Hexagonal LaHCl2 from first principles

LaHCl2 was derived from LaHBr2 (P63/mmc) by replacing Br by Cl.

Structure relaxed by r2SCAN+D3(BJ) in our DFT code. Relaxed separately: the hybrid HSE06+D3 (VASP) and rVV10 (our DFT code).

Computing times, on virtual CPUs of a shared AMD EPYC server
Method | k-points | One run
r2SCAN+D3(BJ) (our DFT code) | 7×7×2 | 16 s on 1 CPU
r2SCAN+D3(BJ) (VASP) | 7×7×2 | not given
rVV10 (our DFT code) | 7×7×2 | 9.5 s on 1 CPU
r2SCAN+D4+SOC (our DFT code) | 7×7×2 | 33 s on 1 CPU
HSE06+D3 (VASP) | 3×3×1 | not given
HISS (our DFT code) | 5×5×2 | 56 s on 1 CPU
One run is the wall time to compute the 8-atom cell from scratch, at fixed geometry with those k-points, plus any analysis of its bands, orbitals and charges, which differs between methods. Semilocal runs correct the energies, forces and stresses of HSE06+D3 (VASP) and HISS (our DFT code) for a coarse k-mesh, and a single run's time leaves them out.

HSE06+D3 (VASP): In tests on layered crystals, this functional mostly had a layer's own lattice within 1%, but put the layers 2 to 3% too far apart. The HSE06+D3 k-mesh is coarse, which can put its gap about 0.1 eV off.

data_LaHCl2
_symmetry_space_group_name_H-M 'P63/mmc'
_symmetry_Int_Tables_number 194
_cell_length_a 4.035
_cell_length_b 4.035
_cell_length_c 12.898
_cell_angle_alpha 90
_cell_angle_beta 90
_cell_angle_gamma 120
loop_
_atom_site_label
_atom_site_fract_x
_atom_site_fract_y
_atom_site_fract_z
H1 0.3333 0.6667 0.25
Cl1 0.6667 0.3333 0.1123
La1 0 0 0.25

Property | Method and value
Band gap (eV) | r2SCAN+D3(BJ) gives 4.64, HSE06+D3 gives 5.79, rVV10 gives 3.97
Formation energy (eV/atom) | r2SCAN+D3(BJ) gives −2.168, rVV10 gives −2.018
Volume per atom (Å³) | r2SCAN+D3(BJ) gives 22.73, HSE06+D3 gives 23.11, rVV10 gives 22.73
Bulk modulus (GPa) | r2SCAN+D3(BJ) gives 26, HSE06+D3 gives 24, rVV10 gives 29

In r2SCAN+D3(BJ) the gap is indirect; the valence edge is mainly Cl p and H s; the conduction edge is mainly La f. TASK in the program VASP has no result, as it failed a test of convergence.

At 0 K, rVV10 finds no imaginary vibration at the zone centre.